Relaxed structures: Ti4Rh5Al

Films of Ti4Rh5Al with (101) faces were cut to different thicknesses. Each has the bulk's composition, and bare surfaces. Indices refer to the conventional cell of the ordered crystal (P4/mmm). On the cubic axes of the simpler crystal in which Al and Ti aren't told apart, (101) is of the type {510}. The in-plane lattice was held at the bulk's, and all atoms relaxed.

The (101) surface of Ti4Rh5Al (P4/mmm), 5.7 Å film, relaxed in r2SCAN:
20
Lattice="16.985 0 0 0 2.9369 0 0 0 18.2036" pbc="T T F"
Rh 10.141 1.468 6.513
Ti 1.73 0 6.779
Rh 13.229 1.468 7.132
Ti 4.896 0 7.276
Al 8.421 0 7.641
Rh 0.113 1.468 7.862
Ti 11.34 0 8.03
Ti 14.901 0 8.316
Rh 3.082 1.468 8.354
Rh 6.509 1.468 8.501
Rh 9.469 1.468 9.703
Rh 12.897 1.468 9.85
Ti 1.078 0 9.887
Ti 4.639 0 10.174
Rh 15.866 1.468 10.342
Al 7.558 0 10.563
Ti 11.083 0 10.928
Rh 2.75 1.468 11.072
Ti 14.248 0 11.424
Rh 5.838 1.468 11.691

The (101) surface of Ti4Rh5Al (P4/mmm), 5.7 Å film, relaxed in PBEsol:
20
Lattice="16.9397 0 0 0 2.9156 0 0 0 18.2036" pbc="T T F"
Rh 10.131 1.458 6.524
Ti 1.719 0 6.797
Rh 13.165 1.458 7.156
Ti 4.879 0 7.271
Al 8.395 0 7.627
Rh 0.103 1.458 7.873
Ti 11.289 0 8.067
Ti 14.847 0 8.317
Rh 3.064 1.458 8.36
Rh 6.493 1.458 8.517
Rh 9.443 1.458 9.687
Rh 12.872 1.458 9.844
Ti 1.089 0 9.887
Ti 4.647 0 10.137
Rh 15.833 1.458 10.331
Al 7.541 0 10.577
Ti 11.057 0 10.933
Rh 2.771 1.458 11.047
Ti 14.217 0 11.407
Rh 5.805 1.458 11.679

The (101) surface of Ti4Rh5Al (P4/mmm), 8.6 Å film, relaxed in r2SCAN:
30
Lattice="16.985 0 0 0 2.9369 0 0 0 21.0757" pbc="T T F"
Ti 1.496 0 6.483
Rh 10.186 1.468 6.653
Ti 4.955 0 7.333
Rh 13.342 1.468 7.271
Al 8.394 0 7.633
Rh 16.955 1.468 7.759
Rh 2.883 1.468 8.053
Ti 11.456 0 8.157
Ti 14.863 0 8.566
Rh 6.627 1.468 8.724
Ti 1.182 0 9.545
Rh 9.625 1.468 9.47
Ti 4.55 0 9.829
Rh 12.806 1.468 9.995
Al 7.738 0 10.538
Rh 16.23 1.468 10.538
Rh 2.67 1.468 11.08
Ti 10.925 0 11.247
Ti 14.294 0 11.53
Rh 5.851 1.468 11.606
Rh 8.848 1.468 12.352
Ti 0.613 0 12.51
Ti 4.02 0 12.918
Rh 12.593 1.468 13.023
Rh 15.505 1.468 13.317
Al 7.082 0 13.443
Ti 10.521 0 13.743
Rh 2.133 1.468 13.805
Rh 5.29 1.468 14.423
Ti 13.98 0 14.593

The (101) surface of Ti4Rh5Al (P4/mmm), 8.6 Å film, relaxed in PBEsol:
30
Lattice="16.9397 0 0 0 2.9156 0 0 0 21.0757" pbc="T T F"
Ti 1.532 0 6.519
Rh 10.18 1.458 6.681
Ti 4.942 0 7.329
Rh 13.292 1.458 7.285
Al 8.362 0 7.624
Rh 16.911 1.458 7.765
Rh 2.895 1.458 8.103
Ti 11.428 0 8.189
Ti 14.835 0 8.566
Rh 6.586 1.458 8.727
Ti 1.166 0 9.548
Rh 9.586 1.458 9.479
Ti 4.518 0 9.848
Rh 12.814 1.458 9.984
Al 7.717 0 10.538
Rh 16.187 1.458 10.538
Rh 2.62 1.458 11.092
Ti 10.916 0 11.228
Ti 14.268 0 11.528
Rh 5.848 1.458 11.597
Rh 8.848 1.458 12.349
Ti 0.599 0 12.51
Ti 4.006 0 12.887
Rh 12.54 1.458 12.973
Rh 15.462 1.458 13.31
Al 7.072 0 13.452
Ti 10.493 0 13.747
Rh 2.142 1.458 13.791
Rh 5.254 1.458 14.394
Ti 13.902 0 14.557

The (101) surface of Ti4Rh5Al (P4/mmm), 11.5 Å film, relaxed in r2SCAN:
40
Lattice="16.985 0 0 0 2.9369 0 0 0 23.9478" pbc="T T F"
Ti 1.568 0 6.509
Rh 10.217 1.468 6.634
Rh 13.383 1.468 7.198
Ti 5.007 0 7.344
Al 8.427 0 7.606
Rh 16.932 1.468 7.725
Ti 11.541 0 8.093
Rh 2.917 1.468 8.081
Ti 14.863 0 8.548
Rh 6.696 1.468 8.743
Rh 9.706 1.468 9.44
Ti 1.122 0 9.496
Ti 4.612 0 9.789
Rh 12.884 1.468 9.974
Al 7.81 0 10.543
Rh 16.001 1.468 10.486
Rh 2.736 1.468 11.074
Ti 10.958 0 11.172
Ti 14.274 0 11.729
Rh 5.945 1.468 11.664
Ti 0.698 0 12.219
Rh 9.027 1.468 12.283
Ti 4.014 0 12.776
Rh 12.236 1.468 12.873
Al 7.162 0 13.404
Rh 15.957 1.468 13.462
Rh 2.088 1.468 13.974
Ti 10.36 0 14.159
Ti 13.85 0 14.452
Rh 5.266 1.468 14.508
Rh 8.276 1.468 15.205
Ti 0.109 0 15.399
Ti 3.431 0 15.855
Rh 12.055 1.468 15.866
Rh 15.026 1.468 16.223
Al 6.545 0 16.342
Ti 9.966 0 16.604
Rh 1.589 1.468 16.75
Rh 4.755 1.468 17.314
Ti 13.405 0 17.439

The (101) surface of Ti4Rh5Al (P4/mmm), 11.5 Å film, relaxed in PBEsol:
40
Lattice="16.9397 0 0 0 2.9156 0 0 0 23.9478" pbc="T T F"
Ti 1.587 0 6.564
Rh 10.21 1.458 6.679
Rh 13.337 1.458 7.231
Ti 4.98 0 7.34
Al 8.389 0 7.606
Rh 16.876 1.458 7.748
Ti 11.516 0 8.141
Rh 2.928 1.458 8.132
Ti 14.827 0 8.573
Rh 6.644 1.458 8.749
Ti 1.116 0 9.512
Rh 9.654 1.458 9.454
Ti 4.584 0 9.826
Rh 12.877 1.458 9.986
Al 7.775 0 10.545
Rh 15.975 1.458 10.496
Rh 2.712 1.458 11.091
Ti 10.937 0 11.166
Ti 14.244 0 11.733
Rh 5.922 1.458 11.668
Ti 0.689 0 12.214
Rh 9.01 1.458 12.28
Ti 3.996 0 12.782
Rh 12.22 1.458 12.857
Al 7.157 0 13.403
Rh 15.897 1.458 13.452
Rh 2.056 1.458 13.962
Ti 10.349 0 14.122
Ti 13.816 0 14.436
Rh 5.278 1.458 14.494
Rh 8.288 1.458 15.199
Ti 0.106 0 15.375
Ti 3.416 0 15.807
Rh 12.004 1.458 15.815
Rh 14.996 1.458 16.199
Al 6.543 0 16.342
Ti 9.952 0 16.608
Rh 1.595 1.458 16.716
Rh 4.722 1.458 17.269
Ti 13.346 0 17.384
